Crystal record: Y2Ni4AlGe3 (P-4m2)

This crystal was modelled from Y2Ni4GaGe3 (P-4m2) by replacing Ga by Al.

Method
The geometry is from r2SCAN (our DFT code, 500 eV cutoff) under symmetry constraints. Values from the hybrid HSE06 (our DFT code), PBEsol (our DFT code) and the machine-learned potential SevenNet-0 follow a separate relaxation.

Computing times, on virtual CPUs of a shared AMD EPYC server
Method | k-points | One run
r2SCAN (our DFT code) | 9×9×4 | 89 s on 1 CPU
r2SCAN (VASP) | 9×9×4 | not given
PBEsol (our DFT code) | 9×9×4 | 72 s on 1 CPU
r2SCAN+rVV10 (our DFT code) | 9×9×4 | 70 s on 1 CPU
HISS (our DFT code) | 9×9×4 | 1.7 min on 8 CPUs
HSE06 (our DFT code) | 9×9×4 | 74 s on 8 CPUs
SevenNet-0 | n/a | under 1 s on 1 CPU
One run is the wall time to compute the 10-atom cell from scratch, at fixed geometry with those k-points, plus any analysis of its bands, orbitals and charges, which differs between methods.

The properties listed below are for a state with no moment on Ni. HSE06 tends to make a metal's bands too wide and its moments too large, so a GGA is often nearer to measurement. The density of states is a broadened average over interpolated bands, and can be 20% or more from the value at the Fermi level itself. The k-mesh alone can make changes of about 3% in the density of states, so its trend here is hardly resolved.

Structure
data_Y2Ni4AlGe3
_symmetry_space_group_name_H-M 'P-4m2'
_symmetry_Int_Tables_number 115
_cell_length_a 3.996
_cell_length_b 3.996
_cell_length_c 9.86
_cell_angle_alpha 90
_cell_angle_beta 90
_cell_angle_gamma 90
loop_
_atom_site_label
_atom_site_fract_x
_atom_site_fract_y
_atom_site_fract_z
Ni1 0 0 0
Ni2 0.5 0.5 0
Ni3 0 0.5 0.366
Al1 0.5 0.5 0.5
Ge1 0 0 0.5
Ge2 0 0.5 0.1298
Y1 0.5 0 0.2475

Properties
Property | Method and value
Formation energy (eV/atom) | r2SCAN gives −0.738, HSE06 gives −0.764, PBEsol gives −0.762, SevenNet-0 gives −0.740
Volume per atom (Å³) | r2SCAN gives 15.74, HSE06 gives 15.75, PBEsol gives 15.49, SevenNet-0 gives 16.00
Bulk modulus (GPa) | PBEsol gives 135, SevenNet-0 gives 115
Density of states at E_F (states/eV per atom) | r2SCAN gives 0.58, HSE06 gives 0.44, PBEsol gives 0.61
Shear modulus (GPa) | PBEsol gives 56, SevenNet-0 gives 30
Debye temperature from elasticity (K) | PBEsol gives 378, SevenNet-0 gives 280

It has no band gap in r2SCAN. It has none in HISS or HSE06 either.

Stability
At 0 K, PBEsol finds no imaginary vibration at the zone centre.